Trigonal SnHgSTe from first principles

This crystal was modelled from CdHgSTe (R3m; itself made from HgTe by substitution) by replacing Cd by Sn.

Method
The geometry is from PBEsol (VASP, 450 eV cutoff) under symmetry constraints. Single-point runs followed with PBE (GPAW). Values from the machine-learned potential PET-OMAD-S follow a separate relaxation.

Computing times, on virtual CPUs of a shared server
Method | k-points | One run
PBEsol (VASP) | 8×8×8 | not given
PBE (GPAW) | 8×8×8 | 7.8 min on 2 CPUs
PET-OMAD-S | n/a | under 1 s on 1 CPU
One run is the wall time to compute the 4-atom cell from scratch, at fixed geometry with those k-points, plus any analysis of its bands, orbitals and charges, which differs between methods.

The cell's proportions changed by 27% as it relaxed. A machine-learned potential finds that this structure, once disturbed, distorts and gains at least 63 meV per atom. Spin-orbit coupling is left out of the properties listed below, though the crystal holds Hg and Te. The formation energy's elemental references include the S8 molecule.

Properties
Band gap (eV): PBE gives 0.10
Formation energy (eV/atom): PBEsol gives −0.074, PET-OMAD-S gives −0.097
Volume per atom (Å³): PBEsol gives 33.28, PET-OMAD-S gives 32.95
Highest TO phonon at Γ (cm⁻¹): PET-OMAD-S gives 215

Local-orbital PBE in the program CP2K disagrees on the volume per atom, giving 36.76 Å³.

Stability
At 0 K, local-orbital PBE in the program CP2K finds a vibration that is very soft or unstable.

Structure
The crystal is trigonal (R3m). Its primitive cell in fractional coordinates:
a, b, c = 4.195, 4.195, 9.067 Å; α, β, γ = 90°, 103.37°, 120°
S 0.2755 0.6377 0.9132
Sn 0.016 0.508 0.524
Te 0.221 0.1105 0.3314
Hg 0.9876 0.9938 0.9814

Sn has 3 Te at 2.95 Å; Hg has 3 S at 2.49 and 1 Te at 3.06 Å.